Relaxed structures: ZnO

One point defect at a time was put into ZnO: O vacancy; Zn vacancy. The perfect cell has 54 atoms. Its lattice was held, and the atoms relaxed.

A neutral O vacancy in ZnO (Fm-3m), 54-atom cell, relaxed in PBEsol:
{"group": "Fm-3m", "cell": {"a": 12.795}, "sites": [["O", "24e", 0, 0, 0.1678], ["O", "32f", 0.1667, 0.1667, 0.1667], ["O", "48i", 0, 0.1663, 0.3337], ["Zn", "4a", 0, 0, 0], ["Zn", "24e", 0, 0, 0.3386], ["Zn", "32f", 0.1669, 0.1669, 0.3331], ["Zn", "48h", 0, 0.1663, 0.1663]]}

A neutral Zn vacancy in ZnO (Fm-3m), 54-atom cell, spin-polarized, relaxed in PBEsol:
{"group": "Fm-3m", "cell": {"a": 12.795}, "sites": [["O", "4b", 0, 0, 0.5], ["O", "24e", 0, 0, 0.177], ["O", "32f", 0.1669, 0.1669, 0.1669], ["O", "48i", 0, 0.1675, 0.3325], ["Zn", "24e", 0, 0, 0.3334], ["Zn", "32f", 0.1663, 0.1663, 0.3337], ["Zn", "48h", 0, 0.1626, 0.1626]]}
